Relaxed structures: In2GaSeS3

Hydrostatic pressure was applied to In2GaSeS3. The atoms and the lattice relaxed at each pressure.

In2GaSeS3 (P3m1), at 1.5 GPa, relaxed in PBE+D3(BJ) (VASP):
{"group": "P3m1", "cell": {"a": 3.903, "c": 12.585}, "sites": [["Ga", "1b", "1/3", "2/3", 0.3138], ["In", "1a", 0, 0, 0.6814], ["In", "1c", "2/3", "1/3", 0.0157], ["S", "1a", 0, 0, 0.3767], ["S", "1b", "1/3", "2/3", 0.1319], ["S", "1b", "1/3", "2/3", 0.593], ["Se", "1a", 0, 0, 0.8875]]}

In2GaSeS3 (P3m1), at 3 GPa, relaxed in PBE+D3(BJ) (VASP):
{"group": "P3m1", "cell": {"a": 3.863, "c": 12.479}, "sites": [["Ga", "1b", "1/3", "2/3", 0.3157], ["In", "1a", 0, 0, 0.6797], ["In", "1c", "2/3", "1/3", 0.0159], ["S", "1a", 0, 0, 0.38], ["S", "1b", "1/3", "2/3", 0.1333], ["S", "1b", "1/3", "2/3", 0.5888], ["Se", "1a", 0, 0, 0.8865]]}

In2GaSeS3 (P3m1), at 4.5 GPa, relaxed in PBE+D3(BJ) (VASP):
{"group": "P3m1", "cell": {"a": 3.826, "c": 12.406}, "sites": [["Ga", "1b", "1/3", "2/3", 0.3169], ["In", "1a", 0, 0, 0.6788], ["In", "1c", "2/3", "1/3", 0.016], ["S", "1a", 0, 0, 0.3824], ["S", "1b", "1/3", "2/3", 0.1343], ["S", "1b", "1/3", "2/3", 0.5858], ["Se", "1a", 0, 0, 0.8859]]}

In2GaSeS3 (P3m1), at 6 GPa, relaxed in PBE+D3(BJ) (VASP):
{"group": "P3m1", "cell": {"a": 3.791, "c": 12.356}, "sites": [["Ga", "1b", "1/3", "2/3", 0.3175], ["In", "1a", 0, 0, 0.6783], ["In", "1c", "2/3", "1/3", 0.0162], ["S", "1a", 0, 0, 0.3841], ["S", "1b", "1/3", "2/3", 0.1351], ["S", "1b", "1/3", "2/3", 0.5833], ["Se", "1a", 0, 0, 0.8854]]}
